Relaxed structures: Si

In pure Si, one Si atom in 32 was replaced by B or N. All runs used one cell of 32 atoms, in which the atoms and the lattice relaxed.

N substituting for Si in Si (Fd-3m), 1 in 32, spin-polarized, relaxed in PBE (Quantum ESPRESSO):
{"group": "I-43m", "cell": {"a": 10.784}, "sites": [["N", "2a", 0, 0, 0], ["Si", "6b", 0, 0, 0.5], ["Si", "8c", 0.1077, 0.1077, 0.8923], ["Si", "24g", 0.0009, 0.2438, 0.2438], ["Si", "24g", 0.1247, 0.3717, 0.6283]]}
